Relaxed structures: Cu3PS2Se2

In Cu3PS2Se2, one Se atom in 8 (site 1 of 2) was replaced by Br or Te. All runs used one cell of 32 atoms, in which the atoms and the lattice relaxed.

Br substituting for Se (site 1 of 2) in Cu3PS2Se2 (Pmn21), 1 in 8, relaxed in r2SCAN:
32
Lattice="0 -6.6273 6.1632 0 6.7246 6.2659 -7.3358 0.0487 6.2146" pbc="T T T"
Se 0 -0.927 2.404
P 0 1.184 3.203
Se 0 -5.33 5.355
S -1.982 -2.215 5.549
Se -3.662 1.005 5.541
Se 0 1.181 5.49
Cu 0 -1.165 6.097
Cu 0 5.709 6.21
P -3.665 -1.135 6.261
Cu -1.867 -4.322 6.419
Cu -1.847 2.382 6.475
Br 0 -1.485 8.529
Se -3.567 -1.032 8.514
Se -3.769 5.644 8.566
S -1.772 -4.503 8.668
S -5.595 -4.158 8.682
S -5.563 2.173 8.72
S -1.741 2.518 8.733
Cu -3.793 -5.44 9.308
P 0 1.419 9.328
Cu -3.542 1.236 9.36
Cu -5.448 -2.068 9.522
Cu -1.996 -2.461 9.592
Cu -5.34 4.215 9.644
Cu -1.888 4.608 9.574
S -5.354 -2.167 11.763
S -1.922 -2.11 11.804
Se -3.673 1.054 11.756
S -5.413 4.566 11.855
P -3.67 -1.087 12.476
Cu -5.469 -4.273 12.634
Cu -5.489 2.431 12.69

Br substituting for Se (site 1 of 2) in Cu3PS2Se2 (Pmn21), 1 in 8, relaxed in PBEsol:
32
Lattice="0 -6.5854 6.1083 0 6.6912 6.2197 -7.2507 0.0529 6.164" pbc="T T T"
Se 0 -0.934 2.374
P 0 1.18 3.18
Se 0 -5.326 5.306
S -1.93 -2.217 5.499
Se -3.62 1.022 5.487
Se 0 1.168 5.483
Cu 0 -1.159 6.058
P -3.619 -1.127 6.216
Cu 0 5.669 6.163
Cu -1.841 -4.297 6.353
Cu -1.837 2.374 6.424
Br 0 -1.476 8.467
Se -3.518 -1 8.472
Se -3.733 5.638 8.528
S -1.774 -4.452 8.582
S -5.512 -4.11 8.605
S -5.477 2.186 8.638
S -1.739 2.528 8.661
Cu -3.743 -5.386 9.223
P 0 1.386 9.21
Cu -3.508 1.252 9.279
Cu -5.383 -2.045 9.447
Cu -1.976 -2.442 9.518
Cu -1.868 4.593 9.503
Cu -5.275 4.196 9.574
S -5.32 -2.164 11.663
S -1.878 -2.106 11.706
Se -3.631 1.075 11.651
S -5.373 4.532 11.762
P -3.632 -1.074 12.38
Cu -5.409 -4.244 12.517
Cu -5.414 2.427 12.588

Te substituting for Se (site 1 of 2) in Cu3PS2Se2 (Pmn21), 1 in 8, relaxed in r2SCAN:
32
Lattice="0 -6.5435 6.2487 0 6.5701 6.2766 -7.4032 0.0133 6.2626" pbc="T T T"
Se 0 -0.909 2.424
P 0 1.207 3.184
Se 0 1.17 5.441
Se 0 -5.363 5.46
S -1.988 -2.216 5.603
Se -3.7 0.945 5.572
Cu 0 -1.127 6.139
P -3.7 -1.177 6.32
Cu 0 5.459 6.273
Cu -1.876 -4.304 6.493
Cu -1.869 2.243 6.516
Se -3.725 -1.105 8.571
Se -3.678 5.452 8.585
S -1.76 -4.357 8.745
Te 0 -1.023 8.677
S -5.643 2.2 8.759
S -1.739 2.282 8.776
Cu -3.74 -5.402 9.403
Cu -3.663 1.155 9.417
P 0 1.282 9.479
Cu -5.579 -2.184 9.619
Cu -1.824 4.373 9.632
Cu -1.965 -2.298 9.667
Cu -5.438 4.259 9.681
Se -3.703 0.959 11.835
S -5.415 -2.202 11.866
S -1.971 -2.189 11.913
S -5.433 4.368 11.927
P -3.703 -1.164 12.583
Cu -5.527 -4.29 12.755
Cu -5.534 2.256 12.779
S -5.664 2.295 15.038

Te substituting for Se (site 1 of 2) in Cu3PS2Se2 (Pmn21), 1 in 8, relaxed in PBEsol:
32
Lattice="0 -6.5008 6.2008 0 6.5272 6.2285 -7.3262 0.0132 6.2146" pbc="T T T"
Se 0 -0.915 2.391
P 0 1.202 3.161
Se 0 -5.348 5.441
Se 0 1.145 5.427
Se -3.663 0.957 5.52
S -1.945 -2.222 5.552
Cu 0 -1.142 6.071
Cu 0 5.405 6.214
P -3.66 -1.168 6.274
Cu -1.856 -4.277 6.445
Cu -1.85 2.226 6.468
Se -3.685 -1.08 8.531
Se -3.641 5.434 8.545
Te 0 -1.025 8.597
S -1.767 -4.311 8.673
S -5.559 2.203 8.687
S -1.742 2.283 8.702
Cu -3.702 -5.349 9.328
Cu -3.624 1.165 9.342
P 0 1.272 9.406
Cu -5.524 -2.167 9.544
Cu -1.947 -2.282 9.599
Cu -5.379 4.232 9.613
Cu -1.802 4.347 9.557
Se -3.664 0.97 11.735
S -5.381 -2.208 11.767
S -1.928 -2.193 11.82
S -5.399 4.321 11.834
P -3.666 -1.155 12.489
Cu -5.47 -4.264 12.66
Cu -5.476 2.239 12.682
S -5.584 2.296 14.916
